Relaxed structures: RbYCr2O6

A uniaxial stress strained RbYCr2O6 along [100]. Positive strain is tensile. The atoms and the rest of the lattice relaxed, so that the only stress is the imposed one.

RbYCr2O6 (P4/mmm), -1.2% uniaxial strain along [100], spin-polarized, relaxed in PBE:
{"group": "Pmmm", "cell": {"a": 3.85, "b": 3.914, "c": 7.444}, "sites": [["Cr", "2t", 0.5, 0.5, 0.251], ["O", "1f", 0.5, 0.5, 0], ["O", "1h", 0.5, 0.5, 0.5], ["O", "2r", 0, 0.5, 0.2166], ["O", "2s", 0.5, 0, 0.2141], ["Rb", "1c", 0, 0, 0.5], ["Y", "1a", 0, 0, 0]]}

RbYCr2O6 (P4/mmm), -2.4% uniaxial strain along [100], spin-polarized, relaxed in PBE:
{"group": "Pmmm", "cell": {"a": 3.803, "b": 3.931, "c": 7.471}, "sites": [["Cr", "2t", 0.5, 0.5, 0.2514], ["O", "1f", 0.5, 0.5, 0], ["O", "1h", 0.5, 0.5, 0.5], ["O", "2r", 0, 0.5, 0.2184], ["O", "2s", 0.5, 0, 0.2133], ["Rb", "1c", 0, 0, 0.5], ["Y", "1a", 0, 0, 0]]}

RbYCr2O6 (P4/mmm), -3.6% uniaxial strain along [100], spin-polarized, relaxed in PBE:
{"group": "Pmmm", "cell": {"a": 3.756, "b": 3.947, "c": 7.51}, "sites": [["Cr", "2t", 0.5, 0.5, 0.2518], ["O", "1f", 0.5, 0.5, 0], ["O", "1h", 0.5, 0.5, 0.5], ["O", "2r", 0, 0.5, 0.2207], ["O", "2s", 0.5, 0, 0.2125], ["Rb", "1c", 0, 0, 0.5], ["Y", "1a", 0, 0, 0]]}

RbYCr2O6 (P4/mmm), -3.6% uniaxial strain along [100], other dimensions held, spin-polarized, relaxed in PBE:
{"group": "Pmmm", "cell": {"a": 3.756, "b": 3.896, "c": 7.424}, "sites": [["Cr", "2t", 0.5, 0.5, 0.2521], ["O", "1f", 0.5, 0.5, 0], ["O", "1h", 0.5, 0.5, 0.5], ["O", "2r", 0, 0.5, 0.2195], ["O", "2s", 0.5, 0, 0.2144], ["Rb", "1c", 0, 0, 0.5], ["Y", "1a", 0, 0, 0]]}
